Crystal record: Sn3NiN (Cmcm)

Sn3NiN was built from Zr3NiO (Cmcm) by replacing O by N, then replacing Zr by Sn.

Method
r2SCAN: meta-GGA DFT, gave the structure
PBEsol: plane-wave DFT, relaxed for itself
PET-OMat-S: machine-learned potential, relaxed for itself

Computing times, on virtual CPUs of a shared AMD EPYC server
Method | k-points | One run
r2SCAN | 11×11×4 | 2.4 min on 1 CPU
PBEsol | 11×11×4 | 96 s on 1 CPU
r2SCAN (second run) | 11×11×4 | 87 s on 1 CPU
HSE06 | 10×10×4 | 66 s on 12 CPUs
PET-OMat-S | n/a | under 1 s on 1 CPU
PBEsol+DMFT (w2dynamics) | 10×10×4 | not given
One run is the wall time to compute the 10-atom cell from scratch, at fixed geometry with those k-points, plus any analysis of its bands, orbitals and charges, which differs between methods. DMFT's k-points and times are for primitive cells, which can have fewer atoms, and one run covers its bands and all the iterations of its loop.

A machine-learned potential finds that this structure, once disturbed, distorts and gains at least 150 meV per atom. The properties listed below are for a state with no moment on Ni. The density of states is a broadened average over interpolated bands, and can be 20% or more from the value at the Fermi level itself.

Structure
The crystal is orthorhombic (Cmcm). Its primitive cell in extended XYZ format, in Å:
10
Lattice="1.6603 -6.0202 0 1.6603 6.0202 0 0 0 8.6545" pbc="T T T"
N 0 0 0
N 0 0 4.327
Ni 1.66 2.794 2.164
Ni 1.66 -2.794 6.491
Sn 1.66 -5.184 2.164
Sn 1.66 5.184 6.491
Sn 1.66 -1.748 0.542
Sn 1.66 1.748 8.112
Sn 1.66 1.748 4.869
Sn 1.66 -1.748 3.785

Properties
Property | r2SCAN | PBEsol | PET-OMat-S
Formation energy (eV/atom) | 0.345 | 0.164 | 0.223
Volume per atom (Å³) | 17.30 | 17.06 | 17.84
Bulk modulus (GPa) | n/a | 103 | 86
Density of states at E_F (states/eV per atom) | 0.35 | 0.37 | n/a
Shear modulus (GPa) | n/a | 38 | 25
Debye temperature from elasticity (K) | n/a | 276 | 228

It has no band gap in r2SCAN. It has none in HSE06 either. Dynamical mean-field theory (PBEsol+DMFT in w2dynamics; U = 8.9 eV and J = 0.93 eV on Ni d; a static U of 6 eV on N p) describes the paramagnet at 600 K. Such results depend on U and J, and some true Mott insulators stay metals. The paramagnet is a Fermi liquid. It has a mass enhancement of 1.1 and no large unscreened d moment.

Stability
At 0 K, r2SCAN finds it unstable, with imaginary vibration at the zone centre (down to 204i cm⁻¹). In r2SCAN it is unstable against its elements.